Relaxed structures: TiSiO4

One point defect at a time was put into TiSiO4: O vacancy; Si vacancy; Si-on-Ti antisite. The perfect cell has 24 atoms. Its lattice was held, and the atoms relaxed.

A neutral O vacancy in TiSiO4 (F-43m), 24-atom cell, relaxed in r2SCAN (VASP):
{"group": "R3m", "cell": {"a": 11.169, "c": 13.679}, "sites": [["O", "9b", 0.0036, 0.5018, 0.8669], ["O", "9b", 0.0878, 0.1756, 0.0329], ["O", "9b", 0.1577, 0.0789, 0.7219], ["O", "18c", 0.0862, 0.411, 0.0431], ["Si", "3a", 0, 0, 0.7715], ["Si", "9b", 0.0016, 0.5008, 0.748], ["Ti", "3a", 0, 0, 0.9888], ["Ti", "9b", 0.1688, 0.3377, 0.3343]]}

A neutral O vacancy in TiSiO4 (F-43m), 24-atom cell, relaxed in WC (SIESTA):
{"group": "R3m", "cell": {"a": 11.209, "c": 13.728}, "sites": [["O", "9b", 0.0052, 0.5026, 0.868], ["O", "9b", 0.0871, 0.1743, 0.0315], ["O", "9b", 0.1587, 0.0793, 0.7209], ["O", "18c", 0.0852, 0.411, 0.0432], ["Si", "3a", 0, 0, 0.7738], ["Si", "9b", 0.0018, 0.5009, 0.7484], ["Ti", "3a", 0, 0, 0.9882], ["Ti", "9b", 0.169, 0.3379, 0.3345]]}

A neutral Si vacancy in TiSiO4 (F-43m), 24-atom cell, spin-polarized, relaxed in r2SCAN (VASP):
{"group": "P-43m", "cell": {"a": 7.897}, "sites": [["O", "4e", 0.1142, 0.1142, 0.8858], ["O", "12i", 0.1158, 0.3803, 0.6197], ["Si", "3c", 0, 0.5, 0.5], ["Ti", "4e", 0.2482, 0.2482, 0.7518]]}

A neutral Si vacancy in TiSiO4 (F-43m), 24-atom cell, spin-polarized, relaxed in WC (SIESTA):
{"group": "P-43m", "cell": {"a": 7.926}, "sites": [["O", "4e", 0.1148, 0.1148, 0.8852], ["O", "12i", 0.1158, 0.379, 0.621], ["Si", "3c", 0, 0.5, 0.5], ["Ti", "4e", 0.247, 0.247, 0.753]]}

A neutral Si-on-Ti antisite in TiSiO4 (F-43m), 24-atom cell, relaxed in r2SCAN (VASP):
{"group": "P-43m", "cell": {"a": 7.897}, "sites": [["O", "4e", 0.12, 0.12, 0.12], ["O", "12i", 0.1242, 0.3619, 0.3619], ["Si", "1a", 0, 0, 0], ["Si", "4e", 0.24, 0.24, 0.24], ["Ti", "3c", 0, 0.5, 0.5]]}

A neutral Si-on-Ti antisite in TiSiO4 (F-43m), 24-atom cell, relaxed in WC (SIESTA):
{"group": "P-43m", "cell": {"a": 7.926}, "sites": [["O", "4e", 0.1206, 0.1206, 0.1206], ["O", "12i", 0.1246, 0.3638, 0.3638], ["Si", "1a", 0, 0, 0], ["Si", "4e", 0.2415, 0.2415, 0.2415], ["Ti", "3c", 0, 0.5, 0.5]]}
